Orthorhombic RbNaO2 from first principles

This crystal was built from RbO (Immm) by making a 3 + 3 superlattice of Rb and Cs (001) planes, then replacing Cs by Na.

How was it computed?
We optimised the atoms and lattice with plane-wave r2SCAN in VASP, keeping the symmetry. We then ran the hybrid HSE06@PBE (GPAW) on the result.

Computing times, on virtual CPUs of a shared server
Method | k-points | One run
r2SCAN (VASP) | 5×3×1 | not given
r2SCAN (GPAW) | 5×3×1 | 45 min on 8 CPUs
HSE06@PBE (GPAW) | 3×2×1 | 3.4 min on 8 CPUs
One run is the wall time to compute the 24-atom cell from scratch, at fixed geometry with those k-points, plus any analysis of its bands, orbitals and charges, which differs between methods.

An atom moved by 0.9 Å as the cell relaxed, so its bonds may not be those that it was built with. A machine-learned potential finds that this structure, once disturbed, distorts and gains at least 11 meV per atom. In r2SCAN, the conduction edge lies off the points of symmetry and was only roughly located, which at times puts the electron mass 10% or more off.

Where are the atoms?
The crystal is orthorhombic (Pmmn). Its primitive cell in fractional coordinates:
a, b, c = 3.833, 5.439, 19.946 Å; α, β, γ = 90°, 90°, 90°
O 0 0.3597 0.0368
O 0 0.3579 0.3218
O 0 0.3613 0.6544
O 0.5 0.8579 0.1782
O 0.5 0.8597 0.4632
O 0.5 0.8613 0.8456
O 0 0.6403 0.0368
O 0 0.6421 0.3218
O 0 0.6387 0.6544
O 0.5 0.1421 0.1782
O 0.5 0.1403 0.4632
O 0.5 0.1387 0.8456
Na 0 0 0.1127
Na 0 0 0.4003
Na 0.5 0.5 0.255
Na 0.5 0.5 0.0997
Na 0.5 0.5 0.3873
Na 0 0 0.245
Rb 0 0 0.7545
Rb 0.5 0.5 0.5626
Rb 0.5 0.5 0.944
Rb 0.5 0.5 0.7455
Rb 0 0 0.556
Rb 0 0 0.9374

What does the calculation predict?
Property | r2SCAN | HSE06@PBE
Band gap (eV) | 2.28 | 3.71
Formation energy (eV/atom) | −1.135 | n/a
Volume per atom (Å³) | 17.32 | n/a
Harmonic-mean electron mass (m_e) | 0.884 | n/a

In r2SCAN the gap is indirect; the valence edge is mainly O p; the conduction edge is mainly O p and O s.

What is known of its stability?
At 0 K, the machine-learned potential MACE-MPA-0 finds no imaginary vibration in a supercell of 48 atoms.